Relaxed structures: YIrZn

One point defect at a time was put into YIrZn: Y-on-Zn antisite; Ir vacancy; Zn-on-Ir antisite. The perfect cell has 36 atoms. Its lattice was held, and the atoms relaxed.

YIrZn (Cmcm), relaxed in r2SCAN+SOC:
{"group": "Cmcm", "cell": {"a": 4.129, "b": 9.909, "c": 5.526}, "sites": [["Ir", "4c", 0, 0.4161, 0.75], ["Y", "4c", 0, 0.2874, 0.25], ["Zn", "4a", 0, 0, 0]]}

A neutral Y-on-Zn antisite in YIrZn (Cmcm), 36-atom cell, relaxed in r2SCAN:
{"group": "C2/m", "cell": {"a": 14.855, "b": 12.378, "c": 9.894, "beta": 131.76}, "sites": [["Ir", "4i", 0.1229, 0.5, 0.0402], ["Ir", "4i", 0.1232, 0, 0.5289], ["Ir", "8j", 0.1245, 0.3321, 0.5415], ["Ir", "8j", 0.1317, 0.1719, 0.039], ["Y", "2a", 0, 0, 0], ["Y", "4i", 0.1281, 0.5, 0.3431], ["Y", "4i", 0.1301, 0, 0.8311], ["Y", "8j", 0.1244, 0.3353, 0.8354], ["Y", "8j", 0.1244, 0.1733, 0.3387], ["Zn", "2d", 0, 0.5, 0.5], ["Zn", "4g", 0, 0.3331, 0], ["Zn", "4h", 0, 0.1662, 0.5], ["Zn", "4i", 0.2405, 0.5, 0.7447], ["Zn", "8j", 0.2488, 0.1631, 0.7437]]}

A neutral Y-on-Zn antisite in YIrZn (Cmcm), 36-atom cell, relaxed in PBEsol:
{"group": "C2/m", "cell": {"a": 14.683, "b": 12.363, "c": 9.797, "beta": 131.85}, "sites": [["Ir", "4i", 0.1221, 0.5, 0.0394], ["Ir", "4i", 0.1232, 0, 0.529], ["Ir", "8j", 0.1249, 0.3319, 0.5415], ["Ir", "8j", 0.1319, 0.1711, 0.0389], ["Y", "2a", 0, 0, 0], ["Y", "4i", 0.1281, 0.5, 0.3423], ["Y", "4i", 0.1302, 0, 0.8307], ["Y", "8j", 0.1239, 0.3353, 0.8348], ["Y", "8j", 0.1244, 0.1731, 0.3379], ["Zn", "2d", 0, 0.5, 0.5], ["Zn", "4g", 0, 0.3324, 0], ["Zn", "4h", 0, 0.1661, 0.5], ["Zn", "4i", 0.2401, 0.5, 0.7452], ["Zn", "8j", 0.249, 0.1633, 0.7445]]}

A neutral Ir vacancy in YIrZn (Cmcm), 36-atom cell, relaxed in r2SCAN:
{"group": "Imm2", "cell": {"a": 11.08, "b": 12.378, "c": 9.894}, "sites": [["Ir", "2a", 0, 0, 0.5362], ["Ir", "4c", 0.2494, 0.5, 0.2059], ["Ir", "4d", 0, 0.1714, 0.039], ["Ir", "4d", 0, 0.3331, 0.5371], ["Ir", "8e", 0.2481, 0.3358, 0.7154], ["Y", "2a", 0, 0, 0.8355], ["Y", "2b", 0, 0.5, 0.3287], ["Y", "4c", 0.2442, 0, 0.4139], ["Y", "4d", 0, 0.1677, 0.3356], ["Y", "4d", 0, 0.3275, 0.8301], ["Y", "8e", 0.2498, 0.3334, 0.4149], ["Zn", "4c", 0.1224, 0.5, 0.626], ["Zn", "4c", 0.1239, 0, 0.1229], ["Zn", "8e", 0.1246, 0.167, 0.6255], ["Zn", "8e", 0.1272, 0.332, 0.129]]}

A neutral Ir vacancy in YIrZn (Cmcm), 36-atom cell, relaxed in PBEsol:
{"group": "Imm2", "cell": {"a": 10.937, "b": 12.363, "c": 9.797}, "sites": [["Ir", "2a", 0, 0, 0.5358], ["Ir", "4c", 0.2494, 0, 0.7071], ["Ir", "4d", 0, 0.1711, 0.0391], ["Ir", "4d", 0, 0.3334, 0.5369], ["Ir", "8e", 0.2485, 0.3356, 0.7152], ["Y", "2a", 0, 0, 0.8352], ["Y", "2b", 0, 0.5, 0.3283], ["Y", "4c", 0.2449, 0, 0.4146], ["Y", "4d", 0, 0.1676, 0.3349], ["Y", "4d", 0, 0.3281, 0.8301], ["Y", "8e", 0.2498, 0.3334, 0.4155], ["Zn", "4c", 0.123, 0.5, 0.6253], ["Zn", "4c", 0.1239, 0, 0.1232], ["Zn", "8e", 0.1246, 0.1672, 0.6254], ["Zn", "8e", 0.1265, 0.333, 0.1284]]}

A neutral Zn-on-Ir antisite in YIrZn (Cmcm), 36-atom cell, relaxed in r2SCAN:
{"group": "Imm2", "cell": {"a": 11.08, "b": 12.378, "c": 9.894}, "sites": [["Ir", "2a", 0, 0, 0.5352], ["Ir", "4c", 0.2372, 0.5, 0.205], ["Ir", "4d", 0, 0.166, 0.0378], ["Ir", "4d", 0, 0.331, 0.5423], ["Ir", "8e", 0.2492, 0.3346, 0.7115], ["Y", "2a", 0, 0, 0.8337], ["Y", "2b", 0, 0.5, 0.3481], ["Y", "4c", 0.2455, 0, 0.4099], ["Y", "4d", 0, 0.1674, 0.3368], ["Y", "4d", 0, 0.3262, 0.8315], ["Y", "8e", 0.2494, 0.3328, 0.4128], ["Zn", "2b", 0, 0.5, 0.0476], ["Zn", "4c", 0.1229, 0.5, 0.6288], ["Zn", "4c", 0.1253, 0, 0.1224], ["Zn", "8e", 0.1248, 0.3291, 0.1278], ["Zn", "8e", 0.1272, 0.1641, 0.6245]]}

A neutral Zn-on-Ir antisite in YIrZn (Cmcm), 36-atom cell, relaxed in PBEsol:
{"group": "Imm2", "cell": {"a": 10.937, "b": 12.363, "c": 9.797}, "sites": [["Ir", "2a", 0, 0, 0.5346], ["Ir", "4c", 0.2389, 0.5, 0.2058], ["Ir", "4d", 0, 0.1661, 0.0381], ["Ir", "4d", 0, 0.3314, 0.5421], ["Ir", "8e", 0.2493, 0.3344, 0.7116], ["Y", "2a", 0, 0, 0.8331], ["Y", "2b", 0, 0.5, 0.347], ["Y", "4c", 0.2455, 0, 0.4107], ["Y", "4d", 0, 0.1677, 0.3359], ["Y", "4d", 0, 0.3265, 0.8316], ["Y", "8e", 0.2494, 0.3329, 0.4135], ["Zn", "2b", 0, 0.5, 0.0467], ["Zn", "4c", 0.1231, 0.5, 0.6287], ["Zn", "4c", 0.1253, 0, 0.1226], ["Zn", "8e", 0.1246, 0.3298, 0.1273], ["Zn", "8e", 0.127, 0.1643, 0.6245]]}

A neutral Zn-on-Ir antisite in YIrZn (Cmcm), 36-atom cell, relaxed in r2SCAN+SOC:
{"group": "Imm2", "cell": {"a": 11.051, "b": 12.386, "c": 9.909}, "sites": [["Ir", "2a", 0, 0, 0.536], ["Ir", "4c", 0.2375, 0.5, 0.2043], ["Ir", "4d", 0, 0.1663, 0.0387], ["Ir", "4d", 0, 0.3311, 0.5432], ["Ir", "8e", 0.249, 0.3347, 0.7106], ["Y", "2a", 0, 0, 0.8339], ["Y", "2b", 0, 0.5, 0.348], ["Y", "4c", 0.2456, 0, 0.4098], ["Y", "4d", 0, 0.1673, 0.3371], ["Y", "4d", 0, 0.3263, 0.8317], ["Y", "8e", 0.2495, 0.3327, 0.4126], ["Zn", "2b", 0, 0.5, 0.0478], ["Zn", "4c", 0.123, 0.5, 0.6285], ["Zn", "4c", 0.1252, 0, 0.1224], ["Zn", "8e", 0.1248, 0.3292, 0.1281], ["Zn", "8e", 0.1272, 0.1641, 0.6244]]}
